Computed properties of GeZrSnO6 (Cm)

This crystal was modelled from HfTi2O6 (Cm; itself made from TiO2 by substitution) by replacing Ti by Zr, then replacing Hf by Ge, then replacing 50% of the Zr by Sn in an ordered pattern.

We optimised the atoms and lattice with plane-wave r2SCAN in our DFT code, keeping the symmetry. We then ran the hybrid HSE06 (our DFT code) on the result. For comparison we relaxed it with PBEsol (our DFT code).

Computing times, on virtual CPUs of a shared AMD EPYC server
Method | k-points | One run
r2SCAN (our DFT code) | 8×5×8 | 1.8 min on 1 CPU
PBEsol (our DFT code) | 8×5×8 | 66 s on 1 CPU
r2SCAN+D3(BJ)-ATM (our DFT code) | 8×5×8 | 65 s on 1 CPU
HSE06 (our DFT code) | 4×3×4 | 51 s on 1 CPU
DD-r2SCANH (VASP) | 4×3×4 | not given
One run is the wall time to compute the 9-atom cell from scratch, at fixed geometry with those k-points, plus any analysis of its bands, orbitals and charges, which differs between methods. One run of DD-r2SCANH (VASP) leaves out the run for its permittivity.

Property | Method and value
Band gap (eV) | r2SCAN gives 2.70, HSE06 gives 3.80, PBEsol gives 2.07
Volume per atom (Å³) | r2SCAN gives 12.17, PBEsol gives 12.20
Mean static permittivity | r2SCAN gives 16.1, PBEsol gives 17.0
Bulk modulus (GPa) | PBEsol gives 149
Harmonic-mean electron mass (m_e) | r2SCAN gives 0.437, PBEsol gives 0.395
Harmonic-mean hole mass (m_e) | r2SCAN gives 3.79, PBEsol gives 3.83

In r2SCAN the gap is indirect; the valence edge is mainly O p. The hybrid DD-r2SCANH in the program VASP disagrees on the band gap, giving 4.89 eV.

At 0 K, r2SCAN finds no imaginary vibration at the zone centre.

The crystal is monoclinic (Cm). Its primitive cell in extended XYZ format, in Å:
9
Lattice="0 3.1113 0 -0.1506 0 4.8277 7.2925 -1.5557 0.0236" pbc="T T T"
O 6.165 0 3.436
O 3.969 1.556 3.838
O 1.295 0 3.961
O 5.775 1.556 0.831
O 3.418 0 0.98
O 0.88 1.556 1.553
Sn 2.351 1.556 0.106
Zr 7.115 1.556 2.432
Ge 4.815 0 4.706

Zr has 6 O at 2.07 to 2.14 Å; Sn has 6 O at 2.05 to 2.08 Å; Ge has 6 O at 1.85 to 2.00 Å.